Crystal record: LiAgZnBr4 (I-4)

LiAgZnBr4 was derived from Ag2ZnCl4 (I-4) by replacing Cl by Br, then replacing 50% of the Ag by Li in an ordered pattern.

Method
Structure relaxed by HSE06 in our DFT code. Relaxed separately: r2SCAN (our DFT code), the machine-learned potential SevenNet-l3i5 and TM (VASP).

Computing times, on virtual CPUs of a shared AMD EPYC server
Method | k-points | One run
HSE06 (our DFT code) | 6×6×6 | 70 s on 4 CPUs
r2SCAN (our DFT code) | 6×6×6 | 44 s on 1 CPU
TM (VASP) | 6×6×6 | not given
LAK (VASP) | 6×6×6 | not given
r2SCANh (VASP) | 3×3×3 | not given
SevenNet-l3i5 | n/a | under 1 s on 1 CPU
One run is the wall time to compute the 7-atom cell from scratch, at fixed geometry with those k-points, plus any analysis of its bands, orbitals and charges, which differs between methods. Semilocal runs correct the energies, forces and stresses of r2SCANh (VASP) for a coarse k-mesh, and a single run's time leaves them out.

The formation energy's elemental references include the Br2 molecule. TM is Tao and Mo's meta-GGA, which comes from an expansion of the density matrix. TM typically makes a semiconductor's gap 1.0 eV too narrow.

Structure
The crystal is tetragonal (I-4). Its primitive cell in extended XYZ format, in Å:
7
Lattice="-2.9042 2.9042 6.1662 2.9042 -2.9042 6.1662 2.9042 2.9042 -6.1662" pbc="T T T"
Br 1.465 -1.332 7.585
Br 1.572 1.439 -1.419
Br 1.439 4.236 1.419
Br 1.332 1.465 4.747
Zn 0 0 6.166
Li 0 0 0
Ag 2.904 0 3.083

Li has 4 Br at 2.56 Å; Zn has 4 Br at 2.44 Å; Ag has 4 Br at 2.72 Å.

Properties
Band gap (eV): HSE06 gives 4.06, r2SCAN gives 3.26, TM gives 2.84
Formation energy (eV/atom): HSE06 gives −1.128, r2SCAN gives −1.167, SevenNet-l3i5 gives −1.014, TM gives −1.005
Volume per atom (Å³): HSE06 gives 29.72, r2SCAN gives 28.49, SevenNet-l3i5 gives 30.19, TM gives 27.00
Bulk modulus (GPa): SevenNet-l3i5 gives 12
Harmonic-mean electron mass (m_e): r2SCAN gives 0.353, TM gives 0.331
Harmonic-mean hole mass (m_e): TM gives 0.99
Shear modulus (GPa): SevenNet-l3i5 gives 4
Debye temperature from elasticity (K): SevenNet-l3i5 gives 112

In HSE06 the gap is direct.

Stability
At 0 K, HSE06 finds no imaginary vibration at the zone centre.